Relaxed structures: COS

In COS, every S atom was replaced by Se or Te. Each began in the structure of COS, and the atoms and the lattice relaxed within its symmetry.

COS (R3m), relaxed in vdW-DF2 (VASP):
{"group": "R3m", "cell": {"a": 6.193, "c": 5.851}, "sites": [["C", "3a", 0, 0, 0.7988], ["O", "3a", 0, 0, 0.0001], ["S", "3a", 0, 0, 0.5313]]}

COS (R3m), relaxed in HSE06+D3(BJ) (our DFT code):
{"group": "R3m", "cell": {"a": 6.189, "c": 5.858}, "sites": [["C", "3a", 0, 0, 0.7997], ["O", "3a", 0, 0, 0.9963], ["S", "3a", 0, 0, 0.5342]]}

COSe (R3m), relaxed in r2SCAN+D3(BJ) (our DFT code):
{"group": "R3m", "cell": {"a": 6.328, "c": 5.981}, "sites": [["C", "3a", 0, 0, 0.8072], ["O", "3a", 0, 0, 0.0006], ["Se", "3a", 0, 0, 0.5224]]}

COSe (R3m), relaxed in vdW-DF2 (VASP):
{"group": "R3m", "cell": {"a": 6.502, "c": 6.008}, "sites": [["C", "3a", 0, 0, 0.8079], ["O", "3a", 0, 0, 0.0036], ["Se", "3a", 0, 0, 0.5187]]}

COSe (R3m), relaxed in HSE06+D3(BJ) (our DFT code):
{"group": "R3m", "cell": {"a": 6.364, "c": 5.973}, "sites": [["C", "3a", 0, 0, 0.8077], ["O", "3a", 0, 0, 0.0001], ["Se", "3a", 0, 0, 0.5225]]}

COTe (R3m), relaxed in r2SCAN+D3(BJ) (our DFT code):
{"group": "R3m", "cell": {"a": 6.747, "c": 6.269}, "sites": [["C", "3a", 0, 0, 0.8178], ["O", "3a", 0, 0, 0.0021], ["Te", "3a", 0, 0, 0.5103]]}

COTe (R3m), relaxed in vdW-DF2 (VASP):
{"group": "R3m", "cell": {"a": 6.966, "c": 6.303}, "sites": [["C", "3a", 0, 0, 0.8186], ["O", "3a", 0, 0, 0.005], ["Te", "3a", 0, 0, 0.5066]]}

COTe (R3m), relaxed in HSE06+D3(BJ) (our DFT code):
{"group": "R3m", "cell": {"a": 6.649, "c": 6.233}, "sites": [["C", "3a", 0, 0, 0.8185], ["O", "3a", 0, 0, 0.0025], ["Te", "3a", 0, 0, 0.5093]]}

COSe (R3m), held on the lattice of COS, relaxed in vdW-DF2 (VASP):
{"group": "R3m", "cell": {"a": 6.193, "c": 5.851}, "sites": [["C", "3a", 0, 0, 0.8084], ["O", "3a", 0, 0, 0.0095], ["Se", "3a", 0, 0, 0.5123]]}

COSe (R3m), held on the lattice of COS, relaxed in HSE06+D3(BJ) (our DFT code):
{"group": "R3m", "cell": {"a": 6.188, "c": 5.857}, "sites": [["C", "3a", 0, 0, 0.8082], ["O", "3a", 0, 0, 0.0044], ["Se", "3a", 0, 0, 0.5176]]}
